Crystal record: CeAgCuSi2 (I-4m2)

The starting structure is that of CeCu2Si2 (I4/mmm), with half of the Cu replaced by Ag in one ordered arrangement.

How was it computed?
The geometry is from PBE (GPAW, 550 eV cutoff) under symmetry constraints. Single-point runs followed with r2SCAN+D3(BJ) (VASP). Values from the machine-learned potential SevenNet-l3i5 follow a separate relaxation.

Computing times, on virtual CPUs of a shared server
Method | k-points | One run
PBE (GPAW) | 9×9×9 | 5.5 min on 8 CPUs
r2SCAN+D3(BJ) (VASP) | 9×9×9 | not given
SevenNet-l3i5 | n/a | under 1 s on 1 CPU
One run is the wall time to compute the 5-atom cell from scratch, at fixed geometry with those k-points, plus any analysis of its bands, orbitals and charges, which differs between methods.

The density of states is a broadened average over interpolated bands, and can be 20% or more from the value at the Fermi level itself. The orbitals' densities at the program's own Fermi level add up to more than the PBE density of states. Two such values in three are over 10% too low, and some by half. The spins were started parallel, and another order may lie lower.

Where are the atoms?
The crystal is tetragonal (I-4m2). Its primitive cell in POSCAR format:
CeAgCuSi2
1.0
0 -4.1676 0
-4.1676 0 0
2.0838 -2.0838 -5.1647
Si Cu Ag Ce
2 1 1 1
Direct
0.6133 0.3867 0.7733
0.3867 0.6133 0.2267
0.25 0.25 0.5
0.75 0.75 0.5
0 0 0

What does the calculation predict?
Property | Method and value
Formation energy (eV/atom) | PBE gives −0.461, SevenNet-l3i5 gives −0.457
Spin moment per atom (μB) | PBE gives 0.11, r2SCAN+D3(BJ) gives 0.13
Volume per atom (Å³) | PBE gives 17.94, SevenNet-l3i5 gives 17.77
Bulk modulus (GPa) | SevenNet-l3i5 gives 100
Density of states at E_F (states/eV per atom) | PBE gives 1.30, r2SCAN+D3(BJ) gives 1.17

It has no band gap in PBE, and the states at the Fermi level are mainly Ce f. Local-orbital PBE in the program CP2K disagrees on the density of states at E_F, giving 0.24 states/eV per atom.

What is known of its stability?
At 0 K, SevenNet-l3i5 finds no imaginary vibration in a supercell of 40 atoms.